Computed properties of Rb3VSeTe3 (R3m)

Rb3VSeTe3 was modelled from Rb3NbSeTe3 (R3m) by replacing Nb by V.

Method
Structure relaxed by r2SCAN in the program VASP. Relaxed separately: the hybrid HSE06 (VASP), PBEsol (VASP) and the machine-learned potential PET-OMat-S.

Computing times, on virtual CPUs of a shared Intel Xeon server
Method | k-points | One run
r2SCAN (VASP) | 4×4×4 | not given
PBEsol (VASP) | 4×4×4 | not given
rSCAN (GPAW) | 4×4×4 | 7.3 min on 4 CPUs
TASK (GPAW) | 4×4×4 | 3.5 min on 2 CPUs
DD-PBE0 (VASP) | 2×2×2 | not given
HSE06 (VASP) | 2×2×2 | not given
PET-OMat-S | n/a | under 1 s on 1 CPU
PBEsol+DMFT (w2dynamics) | 6×6×6 | not given
One run is the wall time to compute the 8-atom cell from scratch, at fixed geometry with those k-points, plus any analysis of its bands, orbitals and charges, which differs between methods. One run of DD-PBE0 (VASP) leaves out the run for its permittivity. Semilocal runs correct the energies, forces and stresses of HSE06 (VASP) for a coarse k-mesh, and a single run's time leaves them out. DMFT's k-points and times are for primitive cells, which can have fewer atoms, and one run covers its bands and all the iterations of its loop.

Spin-orbit coupling is left out of the properties listed below, though the crystal holds Te. The HSE06 k-mesh is coarse, which can put its gap about 0.05 eV off.

Structure
Trigonal, R3m (No. 160, hexagonal axes), with a = 12.480 Å, c = 7.272 Å
Se 3a (0, 0, 0.070)
Rb 9b (0.3058, 0.1529, 0.001)
V 3a (0, 0, 0.378)
Te 9b (0.2219, 0.1110, 0.488)

Rb has 1 Se at 3.34 and 4 Te at 3.65 to 3.84 Å; V has 1 Se at 2.24 and 3 Te at 2.53 Å.

Properties
Band gap (eV): r2SCAN gives 0.96, HSE06 gives 1.61, PBEsol gives 0.69
Formation energy (eV/atom): r2SCAN gives −0.998, HSE06 gives −0.920, PBEsol gives −0.754, PET-OMat-S gives −0.820
Volume per atom (Å³): r2SCAN gives 40.87, HSE06 gives 41.49, PBEsol gives 38.77, PET-OMat-S gives 42.47
Bulk modulus (GPa): PET-OMat-S gives 12
Harmonic-mean electron mass (m_e): r2SCAN gives 1.239, HSE06 gives 1.222, PBEsol gives 1.080
Harmonic-mean hole mass (m_e): r2SCAN gives 0.84, HSE06 gives 0.87, PBEsol gives 0.73
Highest TO phonon at Γ (cm⁻¹): PBEsol gives 373, PET-OMat-S gives 368

In r2SCAN the gap is direct; the valence edge is mainly Te p; the conduction edge is mainly V d. TASK in the program GPAW disagrees on the harmonic-mean electron mass, giving 1.619 m_e. Dynamical mean-field theory (PBEsol+DMFT in w2dynamics; U = 4.9 eV and J = 0.64 eV on V d; a static U of 3 eV on Se p and 2 eV on Te p) describes the paramagnet at 600 K. Such results depend on U and J, and a gap is typically 0.6 eV off. The paramagnet is an insulator, whose states are 2% V d just below the gap and 66% just above. It has a gap of about 0.8 eV and no large unscreened d moment.

Stability
At 0 K, r2SCAN finds almost no stiffness against one strain.